Relaxed structures: AuCuIn2Bi4

Biaxial strain was applied to AuCuIn2Bi4 in the (0001) plane. Positive strain is tensile. The atoms and the rest of the lattice relaxed, so that the only stress is the imposed one.

AuCuIn2Bi4 (P3m1), -1% biaxial strain in the (0001) plane, relaxed in r2SCAN (VASP):
{"group": "P3m1", "cell": {"a": 4.483, "c": 12.549}, "sites": [["Au", "1a", 0, 0, 0.9792], ["Bi", "1b", "1/3", "2/3", 0.0837], ["Bi", "1b", "1/3", "2/3", 0.674], ["Bi", "1c", "2/3", "1/3", 0.3825], ["Bi", "1c", "2/3", "1/3", 0.8638], ["Cu", "1a", 0, 0, 0.7563], ["In", "1a", 0, 0, 0.2397], ["In", "1a", 0, 0, 0.5206]]}

AuCuIn2Bi4 (P3m1), -1% biaxial strain in the (0001) plane, relaxed in PBEsol (VASP):
{"group": "P3m1", "cell": {"a": 4.463, "c": 12.333}, "sites": [["Au", "1a", 0, 0, 0.9803], ["Bi", "1b", "1/3", "2/3", 0.0837], ["Bi", "1b", "1/3", "2/3", 0.6737], ["Bi", "1c", "2/3", "1/3", 0.3809], ["Bi", "1c", "2/3", "1/3", 0.8647], ["Cu", "1a", 0, 0, 0.7566], ["In", "1a", 0, 0, 0.2389], ["In", "1a", 0, 0, 0.5211]]}

AuCuIn2Bi4 (P3m1), -0.5% biaxial strain in the (0001) plane, relaxed in r2SCAN (VASP):
{"group": "P3m1", "cell": {"a": 4.505, "c": 12.47}, "sites": [["Au", "1a", 0, 0, 0.9797], ["Bi", "1b", "1/3", "2/3", 0.0831], ["Bi", "1b", "1/3", "2/3", 0.6745], ["Bi", "1c", "2/3", "1/3", 0.3821], ["Bi", "1c", "2/3", "1/3", 0.8643], ["Cu", "1a", 0, 0, 0.7559], ["In", "1a", 0, 0, 0.2396], ["In", "1a", 0, 0, 0.5207]]}

AuCuIn2Bi4 (P3m1), -0.5% biaxial strain in the (0001) plane, relaxed in PBEsol (VASP):
{"group": "P3m1", "cell": {"a": 4.486, "c": 12.249}, "sites": [["Au", "1a", 0, 0, 0.9809], ["Bi", "1b", "1/3", "2/3", 0.0832], ["Bi", "1b", "1/3", "2/3", 0.6741], ["Bi", "1c", "2/3", "1/3", 0.3804], ["Bi", "1c", "2/3", "1/3", 0.8651], ["Cu", "1a", 0, 0, 0.7565], ["In", "1a", 0, 0, 0.2387], ["In", "1a", 0, 0, 0.5211]]}

AuCuIn2Bi4 (P3m1), +0.5% biaxial strain in the (0001) plane, relaxed in r2SCAN (VASP):
{"group": "P3m1", "cell": {"a": 4.55, "c": 12.314}, "sites": [["Au", "1a", 0, 0, 0.981], ["Bi", "1b", "1/3", "2/3", 0.0821], ["Bi", "1b", "1/3", "2/3", 0.6753], ["Bi", "1c", "2/3", "1/3", 0.3805], ["Bi", "1c", "2/3", "1/3", 0.8652], ["Cu", "1a", 0, 0, 0.7562], ["In", "1a", 0, 0, 0.239], ["In", "1a", 0, 0, 0.5209]]}

AuCuIn2Bi4 (P3m1), +0.5% biaxial strain in the (0001) plane, relaxed in PBEsol (VASP):
{"group": "P3m1", "cell": {"a": 4.531, "c": 12.091}, "sites": [["Au", "1a", 0, 0, 0.982], ["Bi", "1b", "1/3", "2/3", 0.0823], ["Bi", "1b", "1/3", "2/3", 0.6748], ["Bi", "1c", "2/3", "1/3", 0.3791], ["Bi", "1c", "2/3", "1/3", 0.8657], ["Cu", "1a", 0, 0, 0.7565], ["In", "1a", 0, 0, 0.2384], ["In", "1a", 0, 0, 0.5212]]}

AuCuIn2Bi4 (P3m1), +1% biaxial strain in the (0001) plane, relaxed in r2SCAN (VASP):
{"group": "P3m1", "cell": {"a": 4.573, "c": 12.237}, "sites": [["Au", "1a", 0, 0, 0.9816], ["Bi", "1b", "1/3", "2/3", 0.0817], ["Bi", "1b", "1/3", "2/3", 0.6757], ["Bi", "1c", "2/3", "1/3", 0.3797], ["Bi", "1c", "2/3", "1/3", 0.8654], ["Cu", "1a", 0, 0, 0.7562], ["In", "1a", 0, 0, 0.2387], ["In", "1a", 0, 0, 0.5209]]}

AuCuIn2Bi4 (P3m1), +1% biaxial strain in the (0001) plane, relaxed in PBEsol (VASP):
{"group": "P3m1", "cell": {"a": 4.554, "c": 12.013}, "sites": [["Au", "1a", 0, 0, 0.9825], ["Bi", "1b", "1/3", "2/3", 0.0819], ["Bi", "1b", "1/3", "2/3", 0.6751], ["Bi", "1c", "2/3", "1/3", 0.3788], ["Bi", "1c", "2/3", "1/3", 0.8659], ["Cu", "1a", 0, 0, 0.7564], ["In", "1a", 0, 0, 0.2382], ["In", "1a", 0, 0, 0.5211]]}

AuCuIn2Bi4 (P3m1), +1% biaxial strain in the (0001) plane, other dimensions held, relaxed in r2SCAN (VASP):
{"group": "P3m1", "cell": {"a": 4.573, "c": 12.392}, "sites": [["Au", "1a", 0, 0, 0.9807], ["Bi", "1b", "1/3", "2/3", 0.0806], ["Bi", "1b", "1/3", "2/3", 0.6763], ["Bi", "1c", "2/3", "1/3", 0.3807], ["Bi", "1c", "2/3", "1/3", 0.8653], ["Cu", "1a", 0, 0, 0.7563], ["In", "1a", 0, 0, 0.2391], ["In", "1a", 0, 0, 0.5209]]}

AuCuIn2Bi4 (P3m1), +1% biaxial strain in the (0001) plane, other dimensions held, relaxed in PBEsol (VASP):
{"group": "P3m1", "cell": {"a": 4.554, "c": 12.169}, "sites": [["Au", "1a", 0, 0, 0.9818], ["Bi", "1b", "1/3", "2/3", 0.0808], ["Bi", "1b", "1/3", "2/3", 0.6759], ["Bi", "1c", "2/3", "1/3", 0.3794], ["Bi", "1c", "2/3", "1/3", 0.8658], ["Cu", "1a", 0, 0, 0.7567], ["In", "1a", 0, 0, 0.2384], ["In", "1a", 0, 0, 0.5213]]}
